Relaxed structures: HfZrTi2O8

In HfZrTi2O8, every Ti atom was replaced by Nb or Ta. Each began in the structure of HfZrTi2O8, and the atoms and the lattice relaxed within its symmetry.

HfZrNb2O8 (Pm), relaxed in PBEsol (VASP):
{"group": "Pm", "cell": {"a": 5.348, "b": 3.279, "c": 7.808, "beta": 106.94}, "sites": [["Hf", "1b", 0.4808, 0.5, 0.8002], ["Nb", "1a", 0.0268, 0, 0.9507], ["Nb", "1b", 0.4745, 0.5, 0.2995], ["O", "1a", 0.1926, 0, 0.7433], ["O", "1a", 0.1945, 0, 0.2364], ["O", "1a", 0.6659, 0, 0.2395], ["O", "1a", 0.6807, 0, 0.7514], ["O", "1b", 0.3074, 0.5, 0.0106], ["O", "1b", 0.3115, 0.5, 0.5104], ["O", "1b", 0.8159, 0.5, 0.5028], ["O", "1b", 0.832, 0.5, 0.0072], ["Zr", "1a", 0.0173, 0, 0.448]]}

HfZrNb2O8 (Pm), held on the lattice of HfZrTi2O8, relaxed in PBEsol (VASP):
{"group": "Pm", "cell": {"a": 5.26, "b": 3.362, "c": 7.427, "beta": 104.06}, "sites": [["Hf", "1b", 0.4868, 0.5, 0.7945], ["Nb", "1a", 0.0217, 0, 0.9568], ["Nb", "1b", 0.4823, 0.5, 0.2935], ["O", "1a", 0.1959, 0, 0.7451], ["O", "1a", 0.1989, 0, 0.2383], ["O", "1a", 0.6672, 0, 0.2344], ["O", "1a", 0.683, 0, 0.7505], ["O", "1b", 0.3035, 0.5, 0.0082], ["O", "1b", 0.3068, 0.5, 0.5072], ["O", "1b", 0.8128, 0.5, 0.5081], ["O", "1b", 0.8311, 0.5, 0.0105], ["Zr", "1a", 0.0099, 0, 0.4527]]}
